Relaxed structures: Cu2NF

Hydrostatic pressure was applied to Cu2NF. The atoms and the lattice relaxed at each pressure.

Cu2NF (P-4m2), relaxed in revPBE+D3 (GPAW):
{"group": "P-4m2", "cell": {"a": 2.87, "c": 5.697}, "sites": [["Cu", "2g", 0, 0.5, 0.7174], ["F", "1a", 0, 0, 0], ["N", "1d", 0, 0, 0.5]]}

Cu2NF (P-4m2), relaxed in r2SCAN+rVV10 (VASP):
{"group": "P-4m2", "cell": {"a": 2.874, "c": 5.546}, "sites": [["Cu", "2g", 0, 0.5, 0.714], ["F", "1a", 0, 0, 0], ["N", "1d", 0, 0, 0.5]]}

Cu2NF (P-4m2), at 5 GPa, relaxed in r2SCAN (VASP):
{"group": "P-4m2", "cell": {"a": 2.836, "c": 5.535}, "sites": [["Cu", "2g", 0, 0.5, 0.7155], ["F", "1a", 0, 0, 0], ["N", "1d", 0, 0, 0.5]]}

Cu2NF (P-4m2), at 5 GPa, relaxed in PBEsol (VASP):
{"group": "P-4m2", "cell": {"a": 2.815, "c": 5.541}, "sites": [["Cu", "2g", 0, 0.5, 0.7151], ["F", "1a", 0, 0, 0], ["N", "1d", 0, 0, 0.5]]}

Cu2NF (P-4m2), at 5 GPa, relaxed in revPBE+D3 (GPAW):
{"group": "P-4m2", "cell": {"a": 2.802, "c": 5.712}, "sites": [["Cu", "2g", 0, 0.5, 0.7196], ["F", "1a", 0, 0, 0], ["N", "1d", 0, 0, 0.5]]}

Cu2NF (P-4m2), at 5 GPa, relaxed in r2SCAN+rVV10 (VASP):
{"group": "P-4m2", "cell": {"a": 2.818, "c": 5.538}, "sites": [["Cu", "2g", 0, 0.5, 0.7164], ["F", "1a", 0, 0, 0], ["N", "1d", 0, 0, 0.5]]}

Cu2NF (P-4m2), at 10 GPa, relaxed in r2SCAN (VASP):
{"group": "P-4m2", "cell": {"a": 2.786, "c": 5.535}, "sites": [["Cu", "2g", 0, 0.5, 0.7174], ["F", "1a", 0, 0, 0], ["N", "1d", 0, 0, 0.5]]}

Cu2NF (P-4m2), at 10 GPa, relaxed in PBEsol (VASP):
{"group": "P-4m2", "cell": {"a": 2.762, "c": 5.55}, "sites": [["Cu", "2g", 0, 0.5, 0.7172], ["F", "1a", 0, 0, 0], ["N", "1d", 0, 0, 0.5]]}

Cu2NF (P-4m2), at 10 GPa, relaxed in revPBE+D3 (GPAW):
{"group": "P-4m2", "cell": {"a": 2.744, "c": 5.728}, "sites": [["Cu", "2g", 0, 0.5, 0.7213], ["F", "1a", 0, 0, 0], ["N", "1d", 0, 0, 0.5]]}

Cu2NF (P-4m2), at 10 GPa, relaxed in r2SCAN+rVV10 (VASP):
{"group": "P-4m2", "cell": {"a": 2.771, "c": 5.536}, "sites": [["Cu", "2g", 0, 0.5, 0.7183], ["F", "1a", 0, 0, 0], ["N", "1d", 0, 0, 0.5]]}

Cu2NF (P-4m2), at 15 GPa, relaxed in r2SCAN (VASP):
{"group": "P-4m2", "cell": {"a": 2.741, "c": 5.542}, "sites": [["Cu", "2g", 0, 0.5, 0.7191], ["F", "1a", 0, 0, 0], ["N", "1d", 0, 0, 0.5]]}

Cu2NF (P-4m2), at 15 GPa, relaxed in PBEsol (VASP):
{"group": "P-4m2", "cell": {"a": 2.712, "c": 5.567}, "sites": [["Cu", "2g", 0, 0.5, 0.719], ["F", "1a", 0, 0, 0], ["N", "1d", 0, 0, 0.5]]}

Cu2NF (P-4m2), at 15 GPa, relaxed in revPBE+D3 (GPAW):
{"group": "P-4m2", "cell": {"a": 2.694, "c": 5.747}, "sites": [["Cu", "2g", 0, 0.5, 0.7228], ["F", "1a", 0, 0, 0], ["N", "1d", 0, 0, 0.5]]}

Cu2NF (P-4m2), at 15 GPa, relaxed in r2SCAN+rVV10 (VASP):
{"group": "P-4m2", "cell": {"a": 2.724, "c": 5.549}, "sites": [["Cu", "2g", 0, 0.5, 0.7198], ["F", "1a", 0, 0, 0], ["N", "1d", 0, 0, 0.5]]}
